Relaxed structures: Ga7AlSe5S3

In Ga7AlSe5S3, one Ga atom in 21 (site 4 of 7) was replaced by Ge or In. All runs used one cell of 48 atoms, in which the atoms and the lattice relaxed.

Ga7AlSe5S3 (P3m1), relaxed in r2SCAN+rVV10:
{"group": "P3m1", "cell": {"a": 3.689, "c": 31.851}, "sites": [["Al", "1a", 0, 0, 0.7167], ["Ga", "1a", 0, 0, 0.795], ["Ga", "1b", "1/3", "2/3", 0.2137], ["Ga", "1b", "1/3", "2/3", 0.2901], ["Ga", "1c", "2/3", "1/3", 0.0353], ["Ga", "1c", "2/3", "1/3", 0.4617], ["Ga", "1c", "2/3", "1/3", 0.5379], ["Ga", "1c", "2/3", "1/3", 0.9588], ["S", "1a", 0, 0, 0.927], ["S", "1c", "2/3", "1/3", 0.3222], ["S", "1c", "2/3", "1/3", 0.8274], ["Se", "1a", 0, 0, 0.0726], ["Se", "1b", "1/3", "2/3", 0.4245], ["Se", "1b", "1/3", "2/3", 0.5753], ["Se", "1c", "2/3", "1/3", 0.1765], ["Se", "1c", "2/3", "1/3", 0.6802]]}

Ge substituting for Ga (site 4 of 7) in Ga7AlSe5S3 (P3m1), 1 in 21, spin-polarized, relaxed in r2SCAN+D3(BJ):
{"group": "P31m", "cell": {"a": 6.409, "c": 31.757}, "sites": [["Al", "3c", 0, 0.3333, 0.7165], ["Ga", "1a", 0, 0, 0.214], ["Ga", "2b", "1/3", "2/3", 0.2131], ["Ga", "2b", "1/3", "2/3", 0.2892], ["Ga", "3c", 0, 0.3333, 0.7949], ["Ga", "3c", 0, 0.6667, 0.9587], ["Ga", "3c", 0, 0.6667, 0.0353], ["Ga", "3c", 0, 0.667, 0.4614], ["Ga", "3c", 0, 0.6672, 0.5378], ["Ge", "1a", 0, 0, 0.2952], ["S", "3c", 0, 0.3333, 0.927], ["S", "3c", 0, 0.6465, 0.3231], ["S", "3c", 0, 0.6667, 0.8271], ["Se", "1a", 0, 0, 0.4241], ["Se", "1a", 0, 0, 0.5752], ["Se", "2b", "1/3", "2/3", 0.4244], ["Se", "2b", "1/3", "2/3", 0.575], ["Se", "3c", 0, 0.3334, 0.0726], ["Se", "3c", 0, 0.6667, 0.6802], ["Se", "3c", 0, 0.6673, 0.1763]]}

Ge substituting for Ga (site 4 of 7) in Ga7AlSe5S3 (P3m1), 1 in 21, spin-polarized, relaxed in rVV10:
{"group": "P31m", "cell": {"a": 6.551, "c": 31.709}, "sites": [["Al", "3c", 0, 0.3333, 0.7161], ["Ga", "1a", 0, 0, 0.212], ["Ga", "2b", "1/3", "2/3", 0.2118], ["Ga", "2b", "1/3", "2/3", 0.2897], ["Ga", "3c", 0, 0.3333, 0.7956], ["Ga", "3c", 0, 0.6667, 0.9576], ["Ga", "3c", 0, 0.6667, 0.0358], ["Ga", "3c", 0, 0.6668, 0.4611], ["Ga", "3c", 0, 0.6672, 0.5392], ["Ge", "1a", 0, 0, 0.2955], ["S", "3c", 0, 0.3333, 0.9254], ["S", "3c", 0, 0.6458, 0.3245], ["S", "3c", 0, 0.6667, 0.8284], ["Se", "1a", 0, 0, 0.423], ["Se", "1a", 0, 0, 0.5775], ["Se", "2b", "1/3", "2/3", 0.4232], ["Se", "2b", "1/3", "2/3", 0.5773], ["Se", "3c", 0, 0.3335, 0.074], ["Se", "3c", 0, 0.6652, 0.1738], ["Se", "3c", 0, 0.6666, 0.6795]]}

Ge substituting for Ga (site 4 of 7) in Ga7AlSe5S3 (P3m1), 1 in 21, spin-polarized, relaxed in r2SCAN+rVV10:
{"group": "P31m", "cell": {"a": 6.41, "c": 31.765}, "sites": [["Al", "3c", 0, 0.6667, 0.2835], ["Ga", "1a", 0, 0, 0.786], ["Ga", "2b", "1/3", "2/3", 0.7108], ["Ga", "2b", "1/3", "2/3", 0.787], ["Ga", "3c", 0, 0.3327, 0.4622], ["Ga", "3c", 0, 0.333, 0.5387], ["Ga", "3c", 0, 0.3333, 0.9646], ["Ga", "3c", 0, 0.3333, 0.0412], ["Ga", "3c", 0, 0.6667, 0.205], ["Ge", "1a", 0, 0, 0.7048], ["S", "3c", 0, 0.3333, 0.1726], ["S", "3c", 0, 0.3534, 0.6768], ["S", "3c", 0, 0.6667, 0.073], ["Se", "1a", 0, 0, 0.4247], ["Se", "1a", 0, 0, 0.5761], ["Se", "2b", "1/3", "2/3", 0.425], ["Se", "2b", "1/3", "2/3", 0.5757], ["Se", "3c", 0, 0.3326, 0.8238], ["Se", "3c", 0, 0.3333, 0.3199], ["Se", "3c", 0, 0.6666, 0.9273]]}

In substituting for Ga (site 4 of 7) in Ga7AlSe5S3 (P3m1), 1 in 21, relaxed in r2SCAN+D3(BJ):
{"group": "P31m", "cell": {"a": 6.41, "c": 31.895}, "sites": [["Al", "3c", 0, 0.3333, 0.7168], ["Ga", "1a", 0, 0, 0.2091], ["Ga", "2b", "1/3", "2/3", 0.2135], ["Ga", "2b", "1/3", "2/3", 0.2903], ["Ga", "3c", 0, 0.3333, 0.7949], ["Ga", "3c", 0, 0.6666, 0.958], ["Ga", "3c", 0, 0.6667, 0.0343], ["Ga", "3c", 0, 0.6671, 0.4628], ["Ga", "3c", 0, 0.6673, 0.5389], ["In", "1a", 0, 0, 0.29], ["S", "3c", 0, 0.3333, 0.9265], ["S", "3c", 0, 0.6442, 0.3242], ["S", "3c", 0, 0.6667, 0.827], ["Se", "1a", 0, 0, 0.4256], ["Se", "1a", 0, 0, 0.5762], ["Se", "2b", "1/3", "2/3", 0.4261], ["Se", "2b", "1/3", "2/3", 0.5759], ["Se", "3c", 0, 0.3332, 0.0714], ["Se", "3c", 0, 0.661, 0.1752], ["Se", "3c", 0, 0.6666, 0.6808]]}

In substituting for Ga (site 4 of 7) in Ga7AlSe5S3 (P3m1), 1 in 21, relaxed in rVV10:
{"group": "P31m", "cell": {"a": 6.549, "c": 31.829}, "sites": [["Al", "3c", 0, 0.3333, 0.7163], ["Ga", "1a", 0, 0, 0.208], ["Ga", "2b", "1/3", "2/3", 0.2126], ["Ga", "2b", "1/3", "2/3", 0.2909], ["Ga", "3c", 0, 0.3333, 0.7955], ["Ga", "3c", 0, 0.6666, 0.9571], ["Ga", "3c", 0, 0.6667, 0.035], ["Ga", "3c", 0, 0.6671, 0.4622], ["Ga", "3c", 0, 0.6673, 0.5399], ["In", "1a", 0, 0, 0.2906], ["S", "3c", 0, 0.3333, 0.925], ["S", "3c", 0, 0.6442, 0.3254], ["S", "3c", 0, 0.6667, 0.8282], ["Se", "1a", 0, 0, 0.4241], ["Se", "1a", 0, 0, 0.5782], ["Se", "2b", "1/3", "2/3", 0.4245], ["Se", "2b", "1/3", "2/3", 0.5778], ["Se", "3c", 0, 0.3332, 0.0731], ["Se", "3c", 0, 0.661, 0.1732], ["Se", "3c", 0, 0.6666, 0.6798]]}

In substituting for Ga (site 4 of 7) in Ga7AlSe5S3 (P3m1), 1 in 21, relaxed in r2SCAN+rVV10:
{"group": "P31m", "cell": {"a": 6.411, "c": 31.905}, "sites": [["Al", "3c", 0, 0.6667, 0.2832], ["Ga", "1a", 0, 0, 0.791], ["Ga", "2b", "1/3", "2/3", 0.7097], ["Ga", "2b", "1/3", "2/3", 0.7865], ["Ga", "3c", 0, 0.3327, 0.4611], ["Ga", "3c", 0, 0.3328, 0.5373], ["Ga", "3c", 0, 0.3334, 0.9656], ["Ga", "3c", 0, 0.3334, 0.0419], ["Ga", "3c", 0, 0.6667, 0.205], ["In", "1a", 0, 0, 0.7101], ["S", "3c", 0, 0.3333, 0.1728], ["S", "3c", 0, 0.3557, 0.6757], ["S", "3c", 0, 0.6667, 0.0736], ["Se", "1a", 0, 0, 0.4238], ["Se", "1a", 0, 0, 0.5745], ["Se", "2b", "1/3", "2/3", 0.4241], ["Se", "2b", "1/3", "2/3", 0.5741], ["Se", "3c", 0, 0.3334, 0.3194], ["Se", "3c", 0, 0.3392, 0.825], ["Se", "3c", 0, 0.6668, 0.9285]]}
